Relaxed structures: Zn2GaAl3O8

In Zn2GaAl3O8, every Ga atom was replaced by Sc or In. Each began in the structure of Zn2GaAl3O8, and the atoms and the lattice relaxed within its symmetry.

Zn2InAl3O8 (R-3m), held on the lattice of Zn2GaAl3O8, relaxed in PBEsol (Quantum ESPRESSO):
{"group": "R-3m", "cell": {"a": 5.748, "c": 14.246}, "sites": [["Al", "9d", 0, 0.5, 0.5], ["In", "3a", 0, 0, 0], ["O", "6c", 0, 0, 0.2386], ["O", "18h", 0.0213, 0.5107, 0.7639], ["Zn", "6c", 0, 0, 0.3757]]}
